Relaxed structures: InGaAlSb3

A uniaxial stress strained InGaAlSb3 along [11-20]. Positive strain is tensile. Indices refer to the conventional cell of the ordered crystal (P3m1). The atoms and the rest of the lattice relaxed, so that the only stress is the imposed one.

InGaAlSb3 (P3m1), +1.2% uniaxial strain along [11-20], relaxed in PBEsol (VASP):
{"group": "Cm", "cell": {"a": 7.647, "b": 4.492, "c": 10.827, "beta": 90.27}, "sites": [["Al", "2a", 0.1673, 0.5, 0.3287], ["Ga", "2a", 0.0011, 0, 0.0062], ["In", "2a", 0.3341, 0, 0.6659], ["Sb", "2a", 0.1664, 0.5, 0.0818], ["Sb", "2a", 0.3325, 0, 0.4055], ["Sb", "2a", 0.4985, 0.5, 0.762]]}

InGaAlSb3 (P3m1), +2.4% uniaxial strain along [11-20], relaxed in PBEsol (VASP):
{"group": "Cm", "cell": {"a": 7.615, "b": 4.545, "c": 10.802, "beta": 90.58}, "sites": [["Al", "2a", 0.1678, 0.5, 0.329], ["Ga", "2a", 0.0018, 0, 0.0065], ["In", "2a", 0.3348, 0, 0.6663], ["Sb", "2a", 0.1661, 0.5, 0.0815], ["Sb", "2a", 0.3318, 0, 0.4052], ["Sb", "2a", 0.4977, 0.5, 0.7616]]}

InGaAlSb3 (P3m1), +3.6% uniaxial strain along [11-20], relaxed in PBEsol (VASP):
{"group": "Cm", "cell": {"a": 7.583, "b": 4.598, "c": 10.778, "beta": 90.91}, "sites": [["Al", "2a", 0.1683, 0.5, 0.3293], ["Ga", "2a", 0.0023, 0, 0.0068], ["In", "2a", 0.3356, 0, 0.6667], ["Sb", "2a", 0.1657, 0.5, 0.0812], ["Sb", "2a", 0.3311, 0, 0.4048], ["Sb", "2a", 0.497, 0.5, 0.7612]]}

InGaAlSb3 (P3m1), +3.6% uniaxial strain along [11-20], other dimensions held, relaxed in PBEsol (VASP):
{"group": "Cm", "cell": {"a": 7.687, "b": 4.598, "c": 10.848, "beta": 90.0}, "sites": [["Al", "2a", 0.1677, 0.5, 0.3292], ["Ga", "2a", 0.002, 0, 0.0064], ["In", "2a", 0.3358, 0, 0.6669], ["Sb", "2a", 0.1657, 0.5, 0.0814], ["Sb", "2a", 0.3311, 0, 0.4051], ["Sb", "2a", 0.4976, 0.5, 0.761]]}
